Relaxed structures: MgCoF4

Films of MgCoF4 with (010) faces were cut to different thicknesses. Each has the bulk's composition, and bare surfaces. Indices refer to the conventional cell of the ordered crystal (Cmmm). On the tetragonal axes of the simpler crystal in which Mg and Co aren't told apart, (010) is of the type {110}. The in-plane lattice was held at the bulk's, and all atoms relaxed.

MgCoF4 (Cmmm), spin-polarized, relaxed in PBEsol (GPAW):
{"group": "Cmmm", "cell": {"a": 6.567, "b": 6.594, "c": 3.126}, "sites": [["Co", "2c", 0, 0.5, 0.5], ["F", "4h", 0.1936, 0, 0.5], ["F", "4i", 0, 0.301, 0], ["Mg", "2a", 0, 0, 0]]}

The (010) surface of MgCoF4 (Cmmm), 6.6 Å film, spin-polarized, relaxed in PBEsol (GPAW):
12
Lattice="3.1258 0 0 0 6.5676 0 0 0 18.9081" pbc="T T F"
F 0 0 6.343
Co 1.563 0 7.499
F 1.563 2.066 7.738
F 1.563 4.502 7.738
Mg 0 3.284 8.051
F 0 0 8.946
F 0 3.284 9.962
Mg 0 0 10.857
F 1.563 1.218 11.17
F 1.563 5.35 11.17
Co 1.563 3.284 11.409
F 0 3.284 12.565

The (010) surface of MgCoF4 (Cmmm), 9.9 Å film, spin-polarized, relaxed in PBEsol (GPAW):
18
Lattice="3.1258 0 0 0 6.5676 0 0 0 22.1962" pbc="T T F"
F 0 0 6.501
F 1.563 2.072 7.633
F 1.563 4.496 7.633
Co 1.563 0 7.678
Mg 0 3.284 7.865
F 0 0 9.092
F 0 3.284 9.781
Mg 0 0 11.098
F 1.563 1.277 11.098
Co 1.563 3.284 11.098
F 1.563 5.29 11.098
F 0 3.284 12.415
F 0 0 13.105
Mg 0 3.284 14.331
Co 1.563 0 14.518
F 1.563 2.072 14.563
F 1.563 4.496 14.563
F 0 0 15.695

The (010) surface of MgCoF4 (Cmmm), 13.2 Å film, spin-polarized, relaxed in PBEsol (GPAW):
24
Lattice="3.1258 0 0 0 6.5676 0 0 0 25.4844" pbc="T T F"
F 0 0 6.421
Co 1.563 0 7.593
F 1.563 2.071 7.671
F 1.563 4.496 7.671
Mg 0 3.284 7.94
F 0 0 9.007
F 0 3.284 9.857
Mg 0 0 10.981
F 1.563 1.276 11.044
F 1.563 5.291 11.044
Co 1.563 3.284 11.206
F 0 3.284 12.497
F 0 0 12.988
Co 1.563 0 14.278
F 1.563 2.008 14.441
F 1.563 4.56 14.441
Mg 0 3.284 14.504
F 0 0 15.627
F 0 3.284 16.477
Mg 0 0 17.545
F 1.563 1.213 17.813
F 1.563 5.355 17.813
Co 1.563 3.284 17.891
F 0 3.284 19.063
